Crystal record: Co3Bi2P2 (C2/m)

Co3Bi2P2 was modelled from Ni3Bi2S2 (C2/m) by replacing Ni by Co, then replacing S by P.

PBE: plane-wave DFT (VASP), gave the structure
MACE-MPA-0: machine-learned potential, relaxed for itself

Computing times, on virtual CPUs of a shared server
Method | k-points | One run
PBE (VASP) | 6×6×5 | 2.1 min on 8 CPUs
MACE-MPA-0 | n/a | under 1 s on 1 CPU
One run is the wall time to compute the 14-atom cell from scratch, at fixed geometry with those k-points, plus any analysis of its bands, orbitals and charges, which differs between methods.

The density of states is a broadened average over interpolated bands, and can be 20% or more from the value at the Fermi level itself. The properties listed below are for a state with no moment on Co. The formation energy's elemental references include orthorhombic P.

data_Co3Bi2P2
_symmetry_space_group_name_H-M 'C2/m'
_symmetry_Int_Tables_number 12
_cell_length_a 10.576
_cell_length_b 8.008
_cell_length_c 7.711
_cell_angle_alpha 90
_cell_angle_beta 130.8
_cell_angle_gamma 90
loop_
_atom_site_label
_atom_site_fract_x
_atom_site_fract_y
_atom_site_fract_z
P1 0.2659 0.2634 0.2984
Co1 0.2307 0 0.2077
Co2 0.25 0.25 0
Co3 0 0.2326 0
Bi1 0.503 0 0.2475
Bi2 0.0077 0 0.7411

Property | Method and value
Formation energy (eV/atom) | PBE gives −0.063, MACE-MPA-0 gives −0.082
Volume per atom (Å³) | PBE gives 17.66, MACE-MPA-0 gives 16.88
Bulk modulus (GPa) | MACE-MPA-0 gives 59
Density of states within 0.4 eV of E_F (states/eV per atom) | PBE gives 0.87

It has no band gap in PBE, and the states at the Fermi level are mainly Co d.

At 0 K, MACE-MPA-0 finds no imaginary vibration in a supercell of 56 atoms.